ScNbS3 (R-3)

This crystal was built from ScNbTe3 (R-3; itself made from Zr2Te3 by substitution) by replacing Te by S.

How was it computed?
Structure relaxed by PBE in the program GPAW. Relaxed separately: the machine-learned potential PET-OMAD-S.

Computing times, on virtual CPUs of a shared server
Method | k-points | One run
PBE (GPAW) | 5×5×5 | 1.8 min on 2 CPUs
SCAN (VASP) | 5×5×5 | not given
PET-OMAD-S | n/a | under 1 s on 1 CPU
One run is the wall time to compute the 10-atom cell from scratch, at fixed geometry with those k-points, plus any analysis of its bands, orbitals and charges, which differs between methods.

A machine-learned potential finds that this structure, once disturbed, distorts and gains at least 5 meV per atom. The density of states is a broadened average over interpolated bands, and can be 20% or more from the value at the Fermi level itself. In a related crystal, the density of states at E_F still moved on a denser k-mesh. The formation energy's elemental references include the S8 molecule.

What does the calculation predict?
Formation energy (eV/atom): PBE gives −1.452, PET-OMAD-S gives −1.498
Volume per atom (Å³): PBE gives 19.83, PET-OMAD-S gives 19.15
Density of states at E_F (states/eV per atom): PBE gives 0.54

It has no band gap in PBE, and the states at the Fermi level are mainly Nb d.

What is known of its stability?
At 0 K, PET-OMAD-S finds it unstable, with imaginary vibration at the zone centre (down to 49i cm⁻¹).

Where are the atoms?
The crystal is trigonal (R-3). Its primitive cell in JSON:
{"lattice_angstrom": [[3.0136, 1.7399, 6.3031], [-3.0136, 1.7399, 6.3031], [0.0, -3.4799, 6.3031]], "species": ["Sc", "Sc", "Nb", "Nb", "S", "S", "S", "S", "S", "S"], "fractional": [[0.5, 0.5, 0.5], [0.0, 0.0, 0.0], [0.1677, 0.1677, 0.1677], [0.8323, 0.8323, 0.8323], [0.5808, 0.9168, 0.2463], [0.9168, 0.2463, 0.5808], [0.2463, 0.5808, 0.9168], [0.7537, 0.4192, 0.0832], [0.0832, 0.7537, 0.4192], [0.4192, 0.0832, 0.7537]]}